Relaxed structures: KSbO3

In KSbO3, one K atom in 8 was replaced by Ca, Ag or Pb. All runs used one cell of 40 atoms, in which the atoms and the lattice relaxed.

KSbO3 (R-3), relaxed in r2SCAN+rVV10:
{"group": "R-3", "cell": {"a": 5.381, "c": 18.144}, "sites": [["K", "6c", 0, 0, 0.3577], ["O", "18f", 0.005, 0.3994, 0.4373], ["Sb", "6c", 0, 0, 0.1638]]}

Ca substituting for K in KSbO3 (R-3), 1 in 8, relaxed in r2SCAN:
{"group": "R3", "cell": {"a": 10.908, "c": 17.749}, "sites": [["Ca", "3a", 0, 0, 0.3684], ["K", "3a", 0, 0, 0.6385], ["K", "9b", 0.0091, 0.5062, 0.6391], ["K", "9b", 0.167, 0.335, 0.6914], ["O", "9b", 0.004, 0.2047, 0.5643], ["O", "9b", 0.0062, 0.7032, 0.5604], ["O", "9b", 0.0337, 0.8649, 0.1074], ["O", "9b", 0.036, 0.3627, 0.1019], ["O", "9b", 0.0391, 0.1641, 0.2391], ["O", "9b", 0.1492, 0.6692, 0.102], ["O", "9b", 0.1666, 0.1315, 0.7651], ["O", "9b", 0.1682, 0.0346, 0.8938], ["Sb", "3a", 0, 0, 0.1695], ["Sb", "3a", 0, 0, 0.8324], ["Sb", "9b", 0, 0.4978, 0.1607], ["Sb", "9b", 0.1664, 0.3335, 0.1719]]}

Ca substituting for K in KSbO3 (R-3), 1 in 8, relaxed in PBEsol:
{"group": "R3", "cell": {"a": 10.938, "c": 17.678}, "sites": [["Ca", "3a", 0, 0, 0.37], ["K", "3a", 0, 0, 0.6375], ["K", "9b", 0.0078, 0.5052, 0.638], ["K", "9b", 0.1671, 0.3352, 0.6925], ["O", "9b", 0.0042, 0.2053, 0.5653], ["O", "9b", 0.0064, 0.7034, 0.5612], ["O", "9b", 0.0343, 0.8652, 0.1062], ["O", "9b", 0.0365, 0.3631, 0.1009], ["O", "9b", 0.0393, 0.1638, 0.2398], ["O", "9b", 0.1498, 0.6694, 0.1014], ["O", "9b", 0.1663, 0.1312, 0.7643], ["O", "9b", 0.1684, 0.0348, 0.8948], ["Sb", "3a", 0, 0, 0.1693], ["Sb", "3a", 0, 0, 0.8325], ["Sb", "9b", 0.1644, 0.3334, 0.494], ["Sb", "9b", 0.1663, 0.3335, 0.1719]]}

Ag substituting for K in KSbO3 (R-3), 1 in 8, relaxed in r2SCAN:
{"group": "R3", "cell": {"a": 10.788, "c": 18.409}, "sites": [["Ag", "3a", 0, 0, 0.4075], ["K", "3a", 0, 0, 0.6421], ["K", "9b", 0.168, 0.337, 0.6895], ["K", "9b", 0.1741, 0.8203, 0.9752], ["O", "9b", 0, 0.7984, 0.4352], ["O", "9b", 0.0007, 0.1956, 0.559], ["O", "9b", 0.0055, 0.7019, 0.5596], ["O", "9b", 0.0311, 0.8629, 0.1038], ["O", "9b", 0.0331, 0.3621, 0.1038], ["O", "9b", 0.0355, 0.166, 0.2277], ["O", "9b", 0.1636, 0.1329, 0.7711], ["O", "9b", 0.1686, 0.0273, 0.8942], ["Sb", "3a", 0, 0, 0.1642], ["Sb", "3a", 0, 0, 0.8362], ["Sb", "9b", 0.0013, 0.5024, 0.8345], ["Sb", "9b", 0.1648, 0.3355, 0.4965]]}

Ag substituting for K in KSbO3 (R-3), 1 in 8, relaxed in PBEsol:
{"group": "R3", "cell": {"a": 10.821, "c": 18.397}, "sites": [["Ag", "3a", 0, 0, 0.42], ["K", "3a", 0, 0, 0.641], ["K", "9b", 0.1679, 0.3376, 0.6901], ["K", "9b", 0.176, 0.817, 0.9744], ["O", "9b", 0.0004, 0.7985, 0.4341], ["O", "9b", 0.0005, 0.1957, 0.5596], ["O", "9b", 0.0059, 0.7023, 0.56], ["O", "9b", 0.0315, 0.8629, 0.1022], ["O", "9b", 0.0331, 0.3619, 0.1029], ["O", "9b", 0.0365, 0.1657, 0.2276], ["O", "9b", 0.1633, 0.1327, 0.7704], ["O", "9b", 0.1686, 0.0265, 0.8948], ["Sb", "3a", 0, 0, 0.163], ["Sb", "3a", 0, 0, 0.8363], ["Sb", "9b", 0.0014, 0.5027, 0.834], ["Sb", "9b", 0.1646, 0.336, 0.4964]]}

Pb substituting for K in KSbO3 (R-3), 1 in 8, relaxed in r2SCAN (doubtful):
{"group": "R3", "cell": {"a": 10.903, "c": 18.264}, "sites": [["K", "3a", 0, 0, 0.6404], ["K", "9b", 0.0053, 0.5046, 0.6388], ["K", "9b", 0.1644, 0.3338, 0.6927], ["O", "9b", 0.0017, 0.7002, 0.5595], ["O", "9b", 0.0034, 0.2028, 0.5629], ["O", "9b", 0.0284, 0.1633, 0.2291], ["O", "9b", 0.0356, 0.8645, 0.1044], ["O", "9b", 0.0367, 0.3676, 0.1031], ["O", "9b", 0.1468, 0.6694, 0.1053], ["O", "9b", 0.166, 0.1333, 0.7696], ["O", "9b", 0.1686, 0.0351, 0.8952], ["Pb", "3a", 0, 0, 0.3762], ["Sb", "3a", 0, 0, 0.1642], ["Sb", "3a", 0, 0, 0.8347], ["Sb", "9b", 0.0016, 0.4981, 0.8369], ["Sb", "9b", 0.1663, 0.3347, 0.4973]]}

Pb substituting for K in KSbO3 (R-3), 1 in 8, relaxed in PBEsol:
{"group": "R3", "cell": {"a": 10.939, "c": 18.143}, "sites": [["K", "3a", 0, 0, 0.6392], ["K", "9b", 0.0049, 0.5043, 0.6378], ["K", "9b", 0.1648, 0.3339, 0.6938], ["O", "9b", 0.0024, 0.701, 0.5604], ["O", "9b", 0.0036, 0.2033, 0.5639], ["O", "9b", 0.0298, 0.1633, 0.2309], ["O", "9b", 0.0359, 0.8649, 0.1038], ["O", "9b", 0.0371, 0.3674, 0.102], ["O", "9b", 0.1459, 0.6695, 0.104], ["O", "9b", 0.1657, 0.1325, 0.7684], ["O", "9b", 0.1688, 0.0353, 0.8962], ["Pb", "3a", 0, 0, 0.3753], ["Sb", "3a", 0, 0, 0.1647], ["Sb", "3a", 0, 0, 0.8348], ["Sb", "9b", 0.0014, 0.4982, 0.8371], ["Sb", "9b", 0.166, 0.3347, 0.497]]}

Pb substituting for K in KSbO3 (R-3), 1 in 8, relaxed in r2SCAN+rVV10:
{"group": "R3", "cell": {"a": 10.873, "c": 18.056}, "sites": [["K", "3a", 0, 0, 0.6409], ["K", "9b", 0.0064, 0.5053, 0.6398], ["K", "9b", 0.1647, 0.3336, 0.6919], ["O", "9b", 0.0019, 0.7003, 0.5603], ["O", "9b", 0.0036, 0.2024, 0.5635], ["O", "9b", 0.0283, 0.1632, 0.2303], ["O", "9b", 0.0351, 0.8642, 0.1041], ["O", "9b", 0.0365, 0.3672, 0.1024], ["O", "9b", 0.1462, 0.6696, 0.1043], ["O", "9b", 0.1659, 0.1334, 0.7688], ["O", "9b", 0.1687, 0.0351, 0.8958], ["Pb", "3a", 0, 0, 0.3738], ["Sb", "3a", 0, 0, 0.1644], ["Sb", "3a", 0, 0, 0.8348], ["Sb", "9b", 0.0015, 0.4981, 0.8372], ["Sb", "9b", 0.1663, 0.3346, 0.4969]]}
